Relaxed structures: IrNi3GeSi3

In IrNi3GeSi3, one Si atom in 12 (next to 2 Ge, 1 Ir and 5 Ni) was replaced by Al or Ga. All runs used one cell of 32 atoms, in which the atoms and the lattice relaxed.

IrNi3GeSi3 (Pm), relaxed in PBEsol:
{"group": "Pm", "cell": {"a": 5.237, "b": 3.378, "c": 5.785, "beta": 90.35}, "sites": [["Ge", "1a", 0.6712, 0, 0.9212], ["Ir", "1b", 0.0039, 0.5, 0.8068], ["Ni", "1a", 0.0074, 0, 0.1995], ["Ni", "1a", 0.5069, 0, 0.311], ["Ni", "1b", 0.4931, 0.5, 0.6773], ["Si", "1a", 0.1858, 0, 0.5704], ["Si", "1b", 0.314, 0.5, 0.0997], ["Si", "1b", 0.8178, 0.5, 0.4141]]}

Al substituting for Si (next to 2 Ge, 1 Ir and 5 Ni) in IrNi3GeSi3 (Pm), 1 in 12, relaxed in PBEsol:
32
Lattice="-5.2494 0 5.7898 5.2666 0 5.8062 -5.258 6.737 -0.0082" pbc="T T T"
Ni -2.667 5.039 1.849
Ni -2.655 1.684 1.877
Si -4.272 3.359 2.48
Si -4.273 6.734 2.509
Si -0.949 1.684 3.417
Si -0.936 5.037 3.368
Si -6.194 5.068 3.36
Ni -2.537 6.635 3.949
Ni -2.602 3.386 4.001
Ni -7.86 6.719 3.993
Ni -5.202 3.379 4.632
Ni 0.01 3.402 4.645
Ni -5.248 6.703 4.637
Si -3.615 1.684 5.216
Al 1.684 1.684 5.169
Si -3.596 5.069 5.244
Ge 3.54 0.006 6.243
Ge -6.976 3.363 6.227
Ge -1.727 0.005 6.259
Ge -1.727 3.364 6.259
Ir -5.223 1.684 6.925
Ir -5.234 5.051 6.91
Ir 0.024 5.054 6.918
Ir 0.004 1.684 6.955
Ni -2.659 5.066 7.647
Ni -2.668 1.684 7.684
Si 0.994 0.01 8.286
Si -4.265 3.372 8.307
Si -0.971 1.684 9.212
Ni -2.528 3.471 9.747
Ni -5.194 6.726 10.43
Si -3.588 5.036 11.042

Ga substituting for Si (next to 2 Ge, 1 Ir and 5 Ni) in IrNi3GeSi3 (Pm), 1 in 12, relaxed in PBEsol:
32
Lattice="-5.2539 0 5.8074 5.272 0 5.8247 -5.263 6.7175 -0.0087" pbc="T T T"
Ni -2.654 1.679 1.898
Ni -2.667 5.022 1.855
Si -4.274 3.35 2.497
Si -4.275 6.71 2.513
Si -0.952 1.679 3.419
Si -6.205 5.047 3.367
Si -0.942 5.029 3.376
Ni -2.604 3.374 4.016
Ni -2.538 6.632 3.96
Ni -7.867 6.702 4.007
Ni -5.208 3.368 4.647
Ni 0.006 3.397 4.65
Ni -5.257 6.679 4.641
Si -3.615 1.679 5.24
Ga 1.666 1.679 5.199
Si -3.599 5.056 5.258
Ge -6.978 3.352 6.246
Ge -1.727 0.002 6.272
Ge 3.548 0.007 6.263
Ge -1.727 3.357 6.272
Ir -5.226 1.679 6.946
Ir -5.234 5.044 6.931
Ir 0.029 5.032 6.94
Ir -0.003 1.679 6.994
Ni -2.666 1.679 7.695
Ni -2.658 5.055 7.671
Si 0.998 0.008 8.322
Si -4.266 3.366 8.33
Si -0.965 1.679 9.231
Ni -2.529 3.445 9.776
Ni -5.199 6.708 10.463
Si -3.59 5.02 11.074
